Relaxed structures: Ag5Cu4

In Ag5Cu4, every Cu atom was replaced by Li, Ni or Zn. Each began in the structure of Ag5Cu4, and the atoms and the lattice relaxed within its symmetry.

Ag5Cu4 (I4/mmm), relaxed in r2SCAN (VASP):
{"group": "I4/mmm", "cell": {"a": 2.899, "c": 31.595}, "sites": [["Ag", "2a", 0, 0, 0], ["Ag", "4e", 0, 0, 0.1301], ["Ag", "4e", 0, 0, 0.435], ["Cu", "4e", 0, 0, 0.2283], ["Cu", "4e", 0, 0, 0.315]]}

Ag5Cu4 (I4/mmm), relaxed in PBEsol (VASP):
{"group": "I4/mmm", "cell": {"a": 2.862, "c": 31.469}, "sites": [["Ag", "2a", 0, 0, 0], ["Ag", "4e", 0, 0, 0.1287], ["Ag", "4e", 0, 0, 0.4357], ["Cu", "4e", 0, 0, 0.2279], ["Cu", "4e", 0, 0, 0.3163]]}

Ag5Li4 (I4/mmm), unstable to distortion according to a learned potential, relaxed in PBEsol (VASP):
{"group": "I4/mmm", "cell": {"a": 3.333, "c": 27.761}, "sites": [["Ag", "2a", 0, 0, 0], ["Ag", "4e", 0, 0, 0.1095], ["Ag", "4e", 0, 0, 0.4458], ["Li", "4e", 0, 0, 0.2154], ["Li", "4e", 0, 0, 0.3448]]}

Ag5Ni4 (I4/mmm), spin-polarized, relaxed in r2SCAN (VASP):
{"group": "I4/mmm", "cell": {"a": 2.859, "c": 31.461}, "sites": [["Ag", "2a", 0, 0, 0], ["Ag", "4e", 0, 0, 0.1329], ["Ag", "4e", 0, 0, 0.4335], ["Ni", "4e", 0, 0, 0.229], ["Ni", "4e", 0, 0, 0.3111]]}

Ag5Ni4 (I4/mmm), spin-polarized, relaxed in PBEsol (VASP):
{"group": "I4/mmm", "cell": {"a": 2.822, "c": 31.289}, "sites": [["Ag", "2a", 0, 0, 0], ["Ag", "4e", 0, 0, 0.1317], ["Ag", "4e", 0, 0, 0.4341], ["Ni", "4e", 0, 0, 0.2291], ["Ni", "4e", 0, 0, 0.3124]]}

Ag5Zn4 (I4/mmm), relaxed in PBEsol (VASP):
{"group": "I4/mmm", "cell": {"a": 2.86, "c": 34.093}, "sites": [["Ag", "2a", 0, 0, 0], ["Ag", "4e", 0, 0, 0.1195], ["Ag", "4e", 0, 0, 0.4407], ["Zn", "4e", 0, 0, 0.2244], ["Zn", "4e", 0, 0, 0.3265]]}

Ag5Li4 (I4/mmm), held on the lattice of Ag5Cu4, relaxed in r2SCAN (VASP):
{"group": "I4/mmm", "cell": {"a": 2.899, "c": 31.591}, "sites": [["Ag", "2a", 0, 0, 0], ["Ag", "4e", 0, 0, 0.1224], ["Ag", "4e", 0, 0, 0.439], ["Li", "4e", 0, 0, 0.2226], ["Li", "4e", 0, 0, 0.3294]]}

Ag5Li4 (I4/mmm), held on the lattice of Ag5Cu4, relaxed in PBEsol (VASP):
{"group": "I4/mmm", "cell": {"a": 2.862, "c": 31.468}, "sites": [["Ag", "2a", 0, 0, 0], ["Ag", "4e", 0, 0, 0.1218], ["Ag", "4e", 0, 0, 0.4393], ["Li", "4e", 0, 0, 0.2225], ["Li", "4e", 0, 0, 0.3296]]}
